Relaxed structures: YSc

A uniaxial stress strained YSc along [0001]. Positive strain is tensile. The atoms and the rest of the lattice relaxed, so that the only stress is the imposed one.

YSc (P-6m2), relaxed in PBEsol (VASP):
{"group": "P-6m2", "cell": {"a": 3.446, "c": 5.317}, "sites": [["Sc", "1a", 0, 0, 0], ["Y", "1d", "1/3", "2/3", 0.5]]}

YSc (P-6m2), -0.75% uniaxial strain along [0001], relaxed in PBEsol (VASP):
{"group": "P-6m2", "cell": {"a": 3.452, "c": 5.278}, "sites": [["Sc", "1a", 0, 0, 0], ["Y", "1d", "1/3", "2/3", 0.5]]}

YSc (P-6m2), +0.75% uniaxial strain along [0001], relaxed in PBEsol (VASP):
{"group": "P-6m2", "cell": {"a": 3.441, "c": 5.357}, "sites": [["Sc", "1a", 0, 0, 0], ["Y", "1d", "1/3", "2/3", 0.5]]}

YSc (P-6m2), +1.5% uniaxial strain along [0001], relaxed in PBEsol (VASP):
{"group": "P-6m2", "cell": {"a": 3.435, "c": 5.397}, "sites": [["Sc", "1a", 0, 0, 0], ["Y", "1d", "1/3", "2/3", 0.5]]}

YSc (P-6m2), +1.5% uniaxial strain along [0001], other dimensions held, relaxed in PBEsol (VASP):
{"group": "P-6m2", "cell": {"a": 3.446, "c": 5.397}, "sites": [["Sc", "1a", 0, 0, 0], ["Y", "1d", "1/3", "2/3", 0.5]]}
